Tetragonal CuAg4Zn4 from first principles

This crystal was built from AuAg4Zn4 (I4/mmm) by replacing Au by Cu.

How was it computed?
The DFT code relaxed the cell in r2SCAN, with the DFT code's soft PAW datasets, plane waves to 500 eV, Gaussian smearing of 0.1 eV. A copy was also relaxed with the hybrid HSE06 and PBEsol.

Computing times, on virtual CPUs of a shared AMD EPYC server
Method | k-points | One run
r2SCAN | 9×9×9 | 90 s on 1 CPU
PBEsol | 9×9×9 | 75 s on 1 CPU
HSE06 | 9×9×9 | 51 s on 16 CPUs
HISS | 9×9×9 | 44 s on 16 CPUs
One run is the wall time to compute the 9-atom cell from scratch, at fixed geometry with those k-points, plus any analysis of its bands, orbitals and charges, which differs between methods.

r2SCAN: This metal's shear constants change too much with the k-mesh or smearing to give. HSE06 tends to make a metal's bands too wide and its moments too large, so a GGA is often nearer to measurement. The density of states is a broadened average over interpolated bands, and can be 20% or more from the value at the Fermi level itself.

Where are the atoms?
data_CuAg4Zn4
_symmetry_space_group_name_H-M 'I4/mmm'
_symmetry_Int_Tables_number 139
_cell_length_a 8.333
_cell_length_b 8.333
_cell_length_c 3.92
_cell_angle_alpha 90
_cell_angle_beta 90
_cell_angle_gamma 90
loop_
_atom_site_label
_atom_site_fract_x
_atom_site_fract_y
_atom_site_fract_z
Zn1 0.3396 0.3396 0
Ag1 0 0.3212 0
Cu1 0 0 0

What does the calculation predict?
Formation energy (eV/atom): r2SCAN gives −0.017, HSE06 gives −0.047, PBEsol gives −0.045
Volume per atom (Å³): r2SCAN gives 15.12, HSE06 gives 15.66, PBEsol gives 14.77
Bulk modulus (GPa): r2SCAN gives 109, PBEsol gives 118
Density of states at E_F (states/eV per atom): r2SCAN gives 0.25, HSE06 gives 0.22, PBEsol gives 0.26
Shear modulus (GPa): PBEsol gives 23
Debye temperature from elasticity (K): PBEsol gives 214

It has no band gap in r2SCAN. It has none in HSE06 or HISS either.

What is known of its stability?
At 0 K, PBEsol finds no imaginary vibration at the zone centre.